Crystal record: LaFePtSn2 (I-4m2)

This crystal was built from LaFePtSi2 (I-4m2; itself made from LaIr2Si2 by substitution) by replacing Si by Sn.

How was it computed?
PBE: plane-wave DFT (VASP), gave the structure
MACE-MPA-0: machine-learned potential, relaxed for itself
r2SCAN: meta-GGA DFT (GPAW), at the PBE geometry
RPBE: plane-wave DFT (Quantum ESPRESSO), relaxed for itself

Computing times, on virtual CPUs of a shared server
Method | k-points | One run
PBE (VASP) | 9×9×9 | not given
RPBE (Quantum ESPRESSO) | 9×9×9 | 5.8 min on 8 CPUs
r2SCAN (GPAW) | 9×9×9 | not given
MACE-MPA-0 | n/a | under 1 s on 1 CPU
One run is the wall time to compute the 5-atom cell from scratch, at fixed geometry with those k-points, plus any analysis of its bands, orbitals and charges, which differs between methods.

A machine-learned potential finds that this structure, once disturbed, distorts and gains at least 26 meV per atom. The density of states is a broadened average over interpolated bands, and can be 20% or more from the value at the Fermi level itself. The spins were started parallel, and another order may lie lower.

What does the calculation predict?
Method | Formation energy (eV/atom) | Spin moment per atom (μB) | Volume per atom (Å³) | Density of states at E_F (states/eV per atom)
PBE | −0.488 | 0.52 | 22.92 | 0.86
MACE-MPA-0 | −0.475 | n/a | 22.56 | n/a
r2SCAN | n/a | 0.58 | n/a | 0.41
RPBE | −0.469 | 0.54 | 23.78 | 0.90

It has no band gap in PBE, and the states at the Fermi level are mainly Fe d.

What is known of its stability?
At 0 K, MACE-MPA-0 finds a vibration that is very soft or unstable.

Where are the atoms?
The crystal is tetragonal (I-4m2). Its primitive cell in JSON:
{"lattice_angstrom": [[0.0, -4.6029, 0.0], [-4.6029, 0.0, 0.0], [2.3015, -2.3015, -5.4079]], "species": ["Sn", "Sn", "Fe", "La", "Pt"], "fractional": [[0.6324, 0.3676, 0.7351], [0.3676, 0.6324, 0.2649], [0.75, 0.75, 0.5], [0.0, 0.0, 0.0], [0.25, 0.25, 0.5]]}